Relaxed structures: ScIrCoSn

In ScIrCoSn, every Sn atom was replaced by Si or Ge. Each began in the structure of ScIrCoSn, and the atoms and the lattice relaxed within its symmetry.

ScIrCoSn (F-43m), spin-polarized, relaxed in PBEsol (VASP):
{"group": "F-43m", "cell": {"a": 6.293}, "sites": [["Co", "4c", 0.25, 0.25, 0.25], ["Ir", "4d", 0.25, 0.25, 0.75], ["Sc", "4a", 0, 0, 0], ["Sn", "4b", 0, 0, 0.5]]}

ScIrCoSn (F-43m), spin-polarized, relaxed in r2SCAN+rVV10 (VASP):
{"group": "F-43m", "cell": {"a": 6.342}, "sites": [["Co", "4c", 0.25, 0.25, 0.25], ["Ir", "4d", 0.25, 0.25, 0.75], ["Sc", "4a", 0, 0, 0], ["Sn", "4b", 0, 0, 0.5]]}

ScIrCoSi (F-43m), spin-polarized, relaxed in PBEsol (VASP):
{"group": "F-43m", "cell": {"a": 5.994}, "sites": [["Co", "4c", 0.25, 0.25, 0.25], ["Ir", "4d", 0.25, 0.25, 0.75], ["Sc", "4a", 0, 0, 0], ["Si", "4b", 0, 0, 0.5]]}

ScIrCoSi (F-43m), spin-polarized, relaxed in r2SCAN+rVV10 (VASP):
{"group": "F-43m", "cell": {"a": 6.03}, "sites": [["Co", "4c", 0.25, 0.25, 0.25], ["Ir", "4d", 0.25, 0.25, 0.75], ["Sc", "4a", 0, 0, 0], ["Si", "4b", 0, 0, 0.5]]}

ScIrCoGe (F-43m), spin-polarized, relaxed in PBEsol (VASP):
{"group": "F-43m", "cell": {"a": 6.078}, "sites": [["Co", "4c", 0.25, 0.25, 0.25], ["Ge", "4b", 0, 0, 0.5], ["Ir", "4d", 0.25, 0.25, 0.75], ["Sc", "4a", 0, 0, 0]]}

ScIrCoGe (F-43m), spin-polarized, relaxed in r2SCAN+rVV10 (VASP):
{"group": "F-43m", "cell": {"a": 6.118}, "sites": [["Co", "4c", 0.25, 0.25, 0.25], ["Ge", "4b", 0, 0, 0.5], ["Ir", "4d", 0.25, 0.25, 0.75], ["Sc", "4a", 0, 0, 0]]}

ScIrCoGe (F-43m), held on the lattice of ScIrCoSn, spin-polarized, relaxed in r2SCAN (VASP):
{"group": "F-43m", "cell": {"a": 6.36}, "sites": [["Co", "4c", 0.25, 0.25, 0.25], ["Ge", "4b", 0, 0, 0.5], ["Ir", "4d", 0.25, 0.25, 0.75], ["Sc", "4a", 0, 0, 0]]}

ScIrCoGe (F-43m), held on the lattice of ScIrCoSn, spin-polarized, relaxed in PBEsol (VASP):
{"group": "F-43m", "cell": {"a": 6.293}, "sites": [["Co", "4c", 0.25, 0.25, 0.25], ["Ge", "4b", 0, 0, 0.5], ["Ir", "4d", 0.25, 0.25, 0.75], ["Sc", "4a", 0, 0, 0]]}

ScIrCoGe (F-43m), held on the lattice of ScIrCoSn, spin-polarized, relaxed in r2SCAN+rVV10 (VASP):
{"group": "F-43m", "cell": {"a": 6.342}, "sites": [["Co", "4c", 0.25, 0.25, 0.25], ["Ge", "4b", 0, 0, 0.5], ["Ir", "4d", 0.25, 0.25, 0.75], ["Sc", "4a", 0, 0, 0]]}
